Monoclinic MoW3Sb6 from first principles

MoW3Sb6 was derived from Mo2Sb3 (C2/m) by replacing 75% of the Mo by W in an ordered pattern.

r2SCAN: meta-GGA DFT (VASP), gave the structure
PBEsol: plane-wave DFT (VASP), relaxed for itself
PET-MAD-S 1.6: machine-learned potential, relaxed for itself

Computing times, on virtual CPUs of a shared Intel Xeon server
Method | k-points | One run
r2SCAN (VASP) | 9×9×9 | 3.7 min on 12 CPUs
PBEsol (VASP) | 9×9×9 | 2.4 min on 8 CPUs
PET-MAD-S 1.6 | n/a | under 1 s on 1 CPU
One run is the wall time to compute the 10-atom cell from scratch, at fixed geometry with those k-points, plus any analysis of its bands, orbitals and charges, which differs between methods.

The density of states is a broadened average over interpolated bands, and can be 20% or more from the value at the Fermi level itself.

The crystal is monoclinic (Cm). Its primitive cell in JSON:
{"lattice_angstrom": [[0.0, -3.4013, 0.0], [-7.367, 1.7006, 0.0764], [-1.1897, 1.7006, -8.5296]], "species": ["W", "W", "W", "Mo", "Sb", "Sb", "Sb", "Sb", "Sb", "Sb"], "fractional": [[0.839, 0.0679, 0.6101], [0.1609, 0.9325, 0.3894], [0.2572, 0.3965, 0.1179], [0.743, 0.603, 0.8831], [0.924, 0.6564, 0.1917], [0.0762, 0.3436, 0.8089], [0.6272, 0.6952, 0.5593], [0.3731, 0.3051, 0.4411], [0.6161, 0.0907, 0.1414], [0.3832, 0.9093, 0.8571]]}

Property | r2SCAN | PBEsol | PET-MAD-S 1.6
Formation energy (eV/atom) | 0.213 | 0.157 | 0.233
Volume per atom (Å³) | 21.40 | 20.83 | 21.41
Bulk modulus (GPa) | n/a | n/a | 101
Density of states within 0.4 eV of E_F (states/eV per atom) | 0.44 | 0.49 | n/a

It has no band gap in r2SCAN, and the states at the Fermi level are mainly W d and Mo d.

At 0 K, PET-MAD-S 1.6 finds no imaginary vibration in a supercell of 40 atoms. In r2SCAN it is unstable against its elements.